Relaxed structures: FeCoPtNi

The amount of Zn in FeCoPtNi was varied, by putting it in place of one Fe atom in cells of 32 and 16 atoms. In each cell the atoms and the lattice relaxed.

FeCoPtNi (P2/m), spin-polarized, relaxed in r2SCAN+rVV10 (VASP):
{"group": "P2/m", "cell": {"a": 4.339, "b": 2.672, "c": 4.424, "beta": 107.02}, "sites": [["Co", "1e", 0.5, 0.5, 0], ["Fe", "1a", 0, 0, 0], ["Ni", "1f", 0, 0.5, 0.5], ["Pt", "1g", 0.5, 0, 0.5]]}

Zn substituting for Fe in FeCoPtNi (P2/m), 12.5% Zn, spin-polarized, relaxed in PBEsol (VASP):
{"group": "C2/m", "cell": {"a": 10.32, "b": 10.532, "c": 8.699, "beta": 125.63}, "sites": [["Co", "8j", 0.0003, 0.3746, 0.2495], ["Co", "8j", 0.001, 0.1257, 0.7449], ["Fe", "2b", 0, 0.5, 0], ["Fe", "2c", 0, 0, 0.5], ["Fe", "2d", 0, 0.5, 0.5], ["Fe", "4g", 0, 0.2509, 0], ["Fe", "4h", 0, 0.2508, 0.5], ["Ni", "8j", 0.2472, 0.3736, 0.7476], ["Ni", "8j", 0.2492, 0.3748, 0.2502], ["Pt", "4e", 0.25, 0.25, 0], ["Pt", "4f", 0.25, 0.25, 0.5], ["Pt", "4i", 0.2489, 0.5, 0.0007], ["Pt", "4i", 0.25, 0.5, 0.5009], ["Zn", "2a", 0, 0, 0]]}

Zn substituting for Fe in FeCoPtNi (P2/m), 25% Zn, spin-polarized, relaxed in PBEsol (VASP):
{"group": "C2/m", "cell": {"a": 10.338, "b": 5.278, "c": 7.06, "beta": 90.6}, "sites": [["Co", "8j", 0.1284, 0.2516, 0.2552], ["Fe", "2b", 0, 0.5, 0], ["Fe", "4i", 0.2489, 0.5, 0.5002], ["Ni", "8j", 0.1255, 0.2515, 0.7476], ["Pt", "2c", 0, 0, 0.5], ["Pt", "2d", 0, 0.5, 0.5], ["Pt", "4i", 0.2478, 0.5, 0.9993], ["Zn", "2a", 0, 0, 0]]}

Zn substituting for Fe in FeCoPtNi (P2/m), 25% Zn, spin-polarized, relaxed in r2SCAN+rVV10 (VASP):
{"group": "C2/m", "cell": {"a": 10.477, "b": 5.353, "c": 7.024, "beta": 90.74}, "sites": [["Co", "8j", 0.1297, 0.2503, 0.2565], ["Fe", "2b", 0, 0.5, 0], ["Fe", "4i", 0.249, 0.5, 0.5002], ["Ni", "8j", 0.1243, 0.2512, 0.7494], ["Pt", "2c", 0, 0, 0.5], ["Pt", "2d", 0, 0.5, 0.5], ["Pt", "4i", 0.2479, 0.5, 0.9991], ["Zn", "2a", 0, 0, 0]]}
